Computed properties of GaAsP2Se6 (R3)

The starting structure is that of SnPS3 (R-3), with S replaced by Se and Sn replaced by equal parts of Ga and As in one ordered arrangement.

Structure relaxed by rVV10 in our DFT code. Also run on that structure: G0W0@PBE (VASP). Relaxed separately: r2SCAN+rVV10 (our DFT code).

Computing times, on virtual CPUs of a shared Intel Xeon (Granite Rapids) server
Method | k-points | One run
rVV10 (our DFT code) | 5×5×5 | 2.3 min on 1 CPU
r2SCAN+rVV10 (our DFT code) | 5×5×5 | 2 min on 1 CPU
PBE0@PBE (GPAW) | 3×3×3 | not given
G0W0@PBE (VASP) | 2×2×2 | not given
One run is the wall time to compute the 10-atom cell from scratch, at fixed geometry with those k-points, plus any analysis of its bands, orbitals and charges, which differs between methods.

The G0W0@PBE k-mesh misses a band edge, which was reached by a step of 0.21 eV along the rVV10 bands. The formation energy's elemental references include orthorhombic P. In rVV10, the valence edge lies off the points of symmetry and was only roughly located, which at times puts the hole mass 10% or more off. The geometry comes from the rVV10 functional, which tends to make lattice constants too large, by up to about 3%.

data_GaAsP2Se6
_symmetry_space_group_name_H-M 'R3'
_symmetry_Int_Tables_number 146
_cell_length_a 6.741
_cell_length_b 6.741
_cell_length_c 19.953
_cell_angle_alpha 90
_cell_angle_beta 90
_cell_angle_gamma 120
loop_
_atom_site_label
_atom_site_fract_x
_atom_site_fract_y
_atom_site_fract_z
P1 0 0 0.4419
P2 0 0 0.556
Ga1 0 0 0.8253
As1 0 0 0.1734
Se1 0.0458 0.3187 0.0768
Se2 0.3176 0.3426 0.2577

At 0 K, rVV10 finds no imaginary vibration at the zone centre.

Property | Method and value
Band gap (eV) | rVV10 gives 0.51, G0W0@PBE gives 1.08, r2SCAN+rVV10 gives 0.73
Formation energy (eV/atom) | rVV10 gives −0.087
Volume per atom (Å³) | rVV10 gives 26.17, r2SCAN+rVV10 gives 25.43
Bulk modulus (GPa) | rVV10 gives 24
Harmonic-mean electron mass (m_e) | rVV10 gives 0.242
Harmonic-mean hole mass (m_e) | rVV10 gives 0.56

In rVV10 the gap is indirect; the valence edge is mainly Se p and Ga s. The hybrid PBE0@PBE in the program GPAW disagrees on the band gap, giving 1.65 eV. LDA in the program GPAW disagrees on the volume per atom, giving 23.34 Å³.